Computed properties of Mg3Hg2ZnSe6 (P3m1)

Mg3Hg2ZnSe6 was built from Cd3Hg2ZnTe6 (P3m1; itself made from CdTe by substitution) by replacing Cd by Mg, then replacing Te by Se.

PBE: plane-wave DFT (VASP), gave the structure
HSE06+D3(BJ): hybrid DFT (VASP), at the PBE geometry
rVV10+SOC: plane-wave DFT (our DFT code), relaxed for itself

Computing times, on virtual CPUs of a shared Intel Xeon (Granite Rapids) server
Method | k-points | One run
PBE (VASP) | 7×7×1 | not given
rVV10+SOC (our DFT code) | 7×7×1 | 2.8 min on 2 CPUs
rSCAN (GPAW) | 7×7×1 | not given
HSE06+D3(BJ) (VASP) | 4×4×1 | not given
One run is the wall time to compute the 12-atom cell from scratch, at fixed geometry with those k-points, plus any analysis of its bands, orbitals and charges, which differs between methods.

The crystal is trigonal (P3m1). Its primitive cell in POSCAR format:
Mg3Hg2ZnSe6
1.0
4.2772 0 0
-2.1386 3.7042 0
0 0 20.925
Zn Mg Se Hg
1 3 6 2
Direct
0.3333 0.6667 0.0023
0.6667 0.3333 0.1596
0.6667 0.3333 0.501
0.3333 0.6667 0.6644
0.3333 0.6667 0.1214
0.6667 0.3333 0.2843
0.3333 0.6667 0.4627
0.6667 0.3333 0.6251
0.3333 0.6667 0.7889
0.6667 0.3333 0.9677
0.3333 0.6667 0.334
0.6667 0.3333 0.8386

Mg has 4 Se at 2.60 to 2.61 Å; Zn has 4 Se at 2.49 to 2.57 Å; Hg has 4 Se at 2.68 to 2.70 Å.

At 0 K, PBE in our DFT code finds no imaginary vibration at the zone centre.

Property | PBE | HSE06+D3(BJ) | rVV10+SOC
Band gap (eV) | 0.45 | 1.32 | 0.14
Formation energy (eV/atom) | −0.791 | n/a | −0.773
Volume per atom (Å³) | 27.63 | n/a | 27.61
Harmonic-mean electron mass (m_e) | 0.075 | n/a | n/a
Harmonic-mean hole mass (m_e) | 0.26 | n/a | n/a

In PBE the gap is direct; the valence edge is mainly Se p. Local-orbital PBE+D4 in the program CP2K has no result, as it failed a test of convergence.